Relaxed structures: MgSiAs2

In MgSiAs2, a fraction x of the Mg atoms was replaced by Cd. Every composition used one cell of 8 atoms with 2 of these sites, and the atoms and the lattice relaxed.

MgSiAs2 (I-42d), relaxed in PBEsol (our DFT code):
{"group": "I-42d", "cell": {"a": 5.932, "c": 10.593}, "sites": [["As", "8d", 0.2132, 0.75, 0.125], ["Mg", "4b", 0, 0, 0.5], ["Si", "4a", 0, 0, 0]]}

CdSiAs2 (I-42d), relaxed in PBE+D3 (CP2K):
{"group": "I-42d", "cell": {"a": 5.923, "c": 10.969}, "sites": [["As", "8d", 0.2106, 0.75, 0.125], ["Cd", "4b", 0, 0, 0.5], ["Si", "4a", 0, 0, 0]]}
